Relaxed structures: Ba3SiO

Films of Ba3SiO with (001) faces were cut to different thicknesses. Each has the bulk's composition, and bare surfaces. Indices refer to the conventional cell of the ordered crystal (Pnma). The in-plane lattice was held at the bulk's, and all atoms relaxed.

Ba3SiO (Pnma), relaxed in HSE06:
{"group": "Pnma", "cell": {"a": 7.628, "b": 10.74, "c": 7.52}, "sites": [["Ba", "4c", 0.0171, 0.25, 0.0749], ["Ba", "8d", 0.2141, 0.0394, 0.7136], ["O", "4a", 0, 0, 0], ["Si", "4c", 0.0344, 0.75, 0.4892]]}

Ba3SiO (Pnma), relaxed in PBEsol:
{"group": "Pnma", "cell": {"a": 7.532, "b": 10.594, "c": 7.418}, "sites": [["Ba", "4c", 0.0181, 0.25, 0.0766], ["Ba", "8d", 0.2137, 0.0398, 0.7124], ["O", "4a", 0, 0, 0], ["Si", "4c", 0.0364, 0.75, 0.4877]]}

Ba3SiO (Pnma), relaxed in r2SCAN+rVV10:
{"group": "Pnma", "cell": {"a": 7.583, "b": 10.691, "c": 7.5}, "sites": [["Ba", "4c", 0.0155, 0.25, 0.0735], ["Ba", "8d", 0.2153, 0.0383, 0.7146], ["O", "4a", 0, 0, 0], ["Si", "4c", 0.0321, 0.75, 0.4899]]}

The (001) surface of Ba3SiO (Pnma), 3.7 Å film, relaxed in HSE06:
10
Lattice="7.6249 0 0 0 10.7388 0 0 0 16.1502" pbc="T T F"
Ba 2.251 5.444 6.972
Ba 2.251 10.664 6.972
Ba 7.252 8.054 7.558
Si 4.042 8.054 7.996
O 0 0 8.075
O 0 5.369 8.075
Si 3.583 2.685 8.154
Ba 0.373 2.685 8.592
Ba 5.374 0.075 9.179
Ba 5.374 5.295 9.179

The (001) surface of Ba3SiO (Pnma), 3.7 Å film, relaxed in PBEsol:
10
Lattice="7.5316 0 0 0 10.5944 0 0 0 16.1502" pbc="T T F"
Ba 2.225 5.381 6.961
Ba 2.225 10.511 6.961
Ba 7.173 7.946 7.55
Si 3.993 7.946 8.022
O 0 0 8.075
Si 3.539 2.649 8.128
O 0 5.297 8.075
Ba 0.359 2.649 8.6
Ba 5.306 0.083 9.189
Ba 5.306 5.214 9.189

The (001) surface of Ba3SiO (Pnma), 3.7 Å film, relaxed in r2SCAN:
10
Lattice="7.6358 0 0 0 10.7497 0 0 0 16.1502" pbc="T T F"
Ba 2.255 5.453 6.958
Ba 2.255 10.672 6.958
Ba 7.275 8.062 7.561
Si 4.05 8.062 8.009
O 0 0 8.075
Si 3.585 2.687 8.141
O 0 5.375 8.075
Ba 0.361 2.687 8.589
Ba 5.381 0.078 9.193
Ba 5.381 5.297 9.193

The (001) surface of Ba3SiO (Pnma), 7.4 Å film, relaxed in HSE06:
20
Lattice="7.6249 0 0 0 10.7388 0 0 0 19.8593" pbc="T T F"
Ba 2.291 0 6.727
Ba 2.291 5.369 6.727
O 0.318 0 8.183
Ba 7.62 2.685 8.246
O 0.318 5.369 8.183
Ba 7.62 8.054 8.246
Si 3.422 2.685 8.343
Si 3.422 8.054 8.343
Ba 5.411 0 9.335
Ba 5.411 5.369 9.335
Ba 1.599 0 10.524
Ba 1.599 5.369 10.524
Si 7.234 2.685 11.517
Si 7.234 8.054 11.517
Ba 3.808 2.685 11.613
Ba 3.808 8.054 11.613
O 4.131 0 11.676
O 4.131 5.369 11.676
Ba 6.103 0 13.132
Ba 6.103 5.369 13.132

The (001) surface of Ba3SiO (Pnma), 7.4 Å film, relaxed in PBEsol:
20
Lattice="7.5316 0 0 0 10.5944 0 0 0 19.8593" pbc="T T F"
Ba 2.29 0 6.757
Ba 2.29 5.297 6.757
O 0.327 0 8.185
Ba 7.502 2.649 8.214
O 0.327 5.297 8.185
Ba 7.502 7.946 8.214
Si 3.348 2.649 8.428
Si 3.348 7.946 8.428
Ba 5.362 0 9.354
Ba 5.362 5.297 9.354
Ba 1.596 0 10.505
Ba 1.596 5.297 10.505
Si 7.114 2.649 11.432
Si 7.114 7.946 11.432
Ba 3.736 2.649 11.646
Ba 3.736 7.946 11.646
O 4.093 0 11.674
O 4.093 5.297 11.674
Ba 6.056 0 13.102
Ba 6.056 5.297 13.102

The (001) surface of Ba3SiO (Pnma), 7.4 Å film, relaxed in r2SCAN:
20
Lattice="7.6358 0 0 0 10.7497 0 0 0 19.8593" pbc="T T F"
Ba 2.298 0 6.716
Ba 2.298 5.375 6.716
O 0.321 0 8.188
Ba 7.618 2.687 8.229
O 0.321 5.375 8.188
Ba 7.618 8.062 8.229
Si 3.428 2.687 8.35
Si 3.428 8.062 8.35
Ba 5.424 0 9.331
Ba 5.424 5.375 9.331
Ba 1.606 0 10.529
Ba 1.606 5.375 10.529
Si 7.246 2.687 11.509
Si 7.246 8.062 11.509
Ba 3.801 2.687 11.63
Ba 3.801 8.062 11.63
O 4.139 0 11.671
O 4.139 5.375 11.671
Ba 6.116 0 13.143
Ba 6.116 5.375 13.143

The (001) surface of Ba3SiO (Pnma), 11.1 Å film, relaxed in HSE06:
30
Lattice="7.6249 0 0 0 10.7388 0 0 0 23.5683" pbc="T T F"
Ba 2.332 0.093 6.654
Ba 2.332 5.276 6.654
Ba 7.18 2.685 7.907
O 0.259 0.124 8.049
O 0.259 5.245 8.049
Ba 0.19 8.054 8.237
Si 3.485 8.054 8.175
Si 3.666 2.685 8.309
Ba 5.38 5.604 9.443
Ba 5.38 10.504 9.443
Ba 1.614 0.365 10.308
Ba 1.614 5.004 10.308
Si 7.597 8.054 11.518
Ba 3.352 8.054 11.732
O 3.812 0 11.784
Ba 4.273 2.685 11.837
O 3.812 5.369 11.784
Si 0.028 2.685 12.05
Ba 6.011 5.735 13.261
Ba 6.011 10.373 13.261
Ba 2.245 0.234 14.125
Ba 2.245 5.135 14.125
Ba 7.435 2.685 15.331
Si 3.959 8.054 15.259
Si 4.14 2.685 15.393
O 7.366 5.493 15.519
O 7.366 10.615 15.519
Ba 0.445 8.054 15.662
Ba 5.293 5.462 16.915
Ba 5.293 10.646 16.915

The (001) surface of Ba3SiO (Pnma), 11.1 Å film, relaxed in PBEsol:
30
Lattice="7.5316 0 0 0 10.5944 0 0 0 23.5683" pbc="T T F"
Ba 2.291 0.105 6.706
Ba 2.291 5.192 6.706
Ba 7.033 2.649 7.897
O 0.233 0.128 8.081
O 0.233 5.169 8.081
Ba 0.145 7.946 8.241
Si 3.404 7.946 8.244
Si 3.614 2.649 8.388
Ba 5.306 5.542 9.484
Ba 5.306 10.349 9.484
Ba 1.584 0.38 10.32
Ba 1.584 4.917 10.32
Si 7.476 7.946 11.465
Ba 3.274 7.946 11.728
O 3.766 0 11.784
Ba 4.258 2.649 11.84
O 3.766 5.297 11.784
Si 0.056 2.649 12.104
Ba 5.948 5.678 13.249
Ba 5.948 10.214 13.249
Ba 2.226 0.245 14.084
Ba 2.226 5.052 14.084
Si 3.918 7.946 15.181
Si 4.128 2.649 15.324
Ba 7.387 2.649 15.328
O 7.298 5.425 15.487
O 7.298 10.466 15.487
Ba 0.498 7.946 15.672
Ba 5.241 5.403 16.862
Ba 5.241 10.489 16.862

The (001) surface of Ba3SiO (Pnma), 11.1 Å film, relaxed in r2SCAN:
30
Lattice="7.6358 0 0 0 10.7497 0 0 0 23.5683" pbc="T T F"
Ba 2.321 0.092 6.641
Ba 2.321 5.283 6.641
Ba 7.166 2.687 7.881
O 0.235 0.12 8.055
O 0.235 5.254 8.055
Ba 0.161 8.062 8.222
Si 3.479 8.062 8.17
Si 3.664 2.687 8.308
Ba 5.388 5.606 9.437
Ba 5.388 10.519 9.437
Ba 1.613 0.37 10.306
Ba 1.613 5.005 10.306
Si 7.608 8.062 11.509
Ba 3.353 8.062 11.726
O 3.818 0 11.784
Ba 4.282 2.687 11.843
O 3.818 5.375 11.784
Si 0.028 2.687 12.059
Ba 6.023 5.745 13.263
Ba 6.023 10.379 13.263
Ba 2.247 0.231 14.131
Ba 2.247 5.144 14.131
Ba 7.474 2.687 15.346
Si 3.971 8.062 15.26
Si 4.156 2.687 15.398
O 7.4 5.495 15.513
O 7.4 10.629 15.513
Ba 0.47 8.062 15.687
Ba 5.315 5.466 16.927
Ba 5.315 10.658 16.927

The (001) surface of Ba3SiO (Pnma), 14.8 Å film, relaxed in HSE06:
40
Lattice="7.6249 0 0 0 10.7388 0 0 0 27.2774" pbc="T T F"
Ba 2.286 5.377 6.624
Ba 2.286 10.731 6.624
Ba 7.441 2.685 8.036
O 0.261 0.048 8.081
O 0.261 5.321 8.081
Si 3.481 8.054 8.231
Si 3.464 2.685 8.285
Ba 0.058 8.054 8.345
Ba 5.359 0.023 9.388
Ba 5.359 5.346 9.388
Ba 1.626 0.257 10.311
Ba 1.626 5.112 10.311
Ba 3.653 8.054 11.568
Si 7.366 2.685 11.676
Si 0.062 8.054 11.727
O 3.919 5.389 11.756
O 3.919 10.719 11.756
Ba 4.005 2.685 12.016
Ba 6.097 5.576 13.218
Ba 6.097 10.532 13.218
Ba 2.284 5.576 14.06
Ba 2.284 10.532 14.06
Ba 0.193 2.685 15.262
O 0.106 5.389 15.521
O 0.106 10.719 15.521
Si 3.554 2.685 15.601
Si 3.875 8.054 15.551
Ba 7.465 8.054 15.709
Ba 5.439 0.257 16.966
Ba 5.439 5.112 16.966
Ba 1.547 0.023 17.889
Ba 1.547 5.346 17.889
Ba 3.87 8.054 18.933
Si 7.276 2.685 18.992
Si 7.293 8.054 19.047
O 4.073 0.048 19.196
Ba 3.628 2.685 19.241
O 4.073 5.321 19.196
Ba 6.098 5.377 20.654
Ba 6.098 10.731 20.654

The (001) surface of Ba3SiO (Pnma), 14.8 Å film, relaxed in PBEsol:
40
Lattice="7.5316 0 0 0 10.5944 0 0 0 27.2774" pbc="T T F"
Ba 2.244 0.002 6.711
Ba 2.244 5.295 6.711
O 0.254 0.038 8.152
Ba 7.328 2.649 8.158
O 0.254 5.259 8.152
Si 3.392 2.649 8.426
Ba 0.03 7.946 8.412
Si 3.393 7.946 8.366
Ba 5.292 0.004 9.442
Ba 5.292 5.293 9.442
Ba 1.627 0.23 10.366
Ba 1.627 5.067 10.366
Si 7.258 2.649 11.674
Ba 3.617 7.946 11.669
O 3.903 5.314 11.776
Si 0.052 7.946 11.752
O 3.903 10.577 11.776
Ba 3.949 2.649 12.026
Ba 6.064 5.467 13.212
Ba 6.064 10.424 13.212
Ba 2.298 5.467 14.065
Ba 2.298 10.424 14.065
Ba 0.183 2.649 15.252
O 0.137 5.314 15.502
Si 3.818 7.946 15.525
O 0.137 10.577 15.502
Si 3.493 2.649 15.604
Ba 7.383 7.946 15.609
Ba 5.393 0.23 16.911
Ba 5.393 5.067 16.911
Ba 1.527 0.004 17.835
Ba 1.527 5.293 17.835
Si 7.157 2.649 18.852
Ba 3.796 7.946 18.865
Si 7.158 7.946 18.911
O 4.02 0.038 19.125
Ba 3.562 2.649 19.119
O 4.02 5.259 19.125
Ba 6.01 0.002 20.566
Ba 6.01 5.295 20.566

The (001) surface of Ba3SiO (Pnma), 14.8 Å film, relaxed in r2SCAN:
40
Lattice="7.6358 0 0 0 10.7497 0 0 0 27.2774" pbc="T T F"
Ba 2.282 5.376 6.611
Ba 2.282 10.748 6.611
Ba 7.423 2.687 8.038
O 0.252 0.047 8.087
O 0.252 5.328 8.087
Si 3.485 8.062 8.231
Si 3.474 2.687 8.289
Ba 0.044 8.062 8.332
Ba 5.371 0.01 9.379
Ba 5.371 5.365 9.379
Ba 1.636 0.259 10.31
Ba 1.636 5.116 10.31
Ba 3.654 8.062 11.58
Si 7.382 2.687 11.678
Si 0.06 8.062 11.718
O 3.931 5.395 11.755
O 3.931 10.73 11.755
Ba 4.018 2.687 12.012
Ba 6.119 5.575 13.219
Ba 6.119 10.55 13.219
Ba 2.301 5.575 14.058
Ba 2.301 10.55 14.058
Ba 0.2 2.687 15.265
O 0.113 5.395 15.522
O 0.113 10.73 15.522
Si 3.564 2.687 15.599
Si 3.878 8.062 15.559
Ba 7.472 8.062 15.697
Ba 5.454 0.259 16.967
Ba 5.454 5.116 16.967
Ba 1.553 0.01 17.899
Ba 1.553 5.365 17.899
Ba 3.862 8.062 18.945
Si 7.292 2.687 18.989
Si 7.303 8.062 19.046
O 4.07 0.047 19.191
Ba 3.605 2.687 19.239
O 4.07 5.328 19.191
Ba 6.1 5.376 20.667
Ba 6.1 10.748 20.667

The (001) surface of Ba3SiO (Pnma), 14.8 Å film, relaxed in r2SCAN+rVV10:
40
Lattice="7.5788 0 0 0 10.6891 0 0 0 27.2774" pbc="T T F"
Ba 2.287 0.002 6.629
Ba 2.287 5.343 6.629
Ba 7.343 2.672 8.03
O 0.252 0.047 8.095
O 0.252 5.298 8.095
Si 3.463 2.672 8.324
Ba 0.016 8.017 8.32
Si 3.467 8.017 8.266
Ba 5.348 0.007 9.424
Ba 5.348 5.337 9.424
Ba 1.625 0.25 10.312
Ba 1.625 5.094 10.312
Ba 3.625 8.017 11.599
Si 7.337 2.672 11.697
Si 0.033 8.017 11.71
O 3.9 5.363 11.765
O 3.9 10.671 11.765
Ba 3.967 2.672 12.021
Ba 6.067 5.536 13.239
Ba 6.067 10.498 13.239
Ba 2.278 5.536 14.038
Ba 2.278 10.498 14.038
Ba 0.178 2.672 15.257
O 0.111 5.363 15.513
O 0.111 10.671 15.513
Si 3.547 2.672 15.58
Si 3.822 8.017 15.567
Ba 7.414 8.017 15.678
Ba 5.414 0.25 16.965
Ba 5.414 5.094 16.965
Ba 1.559 0.007 17.854
Ba 1.559 5.337 17.854
Si 7.253 2.672 18.953
Ba 3.806 8.017 18.957
Si 7.256 8.017 19.011
O 4.041 0.047 19.182
Ba 3.554 2.672 19.247
O 4.041 5.298 19.182
Ba 6.077 0.002 20.649
Ba 6.077 5.343 20.649
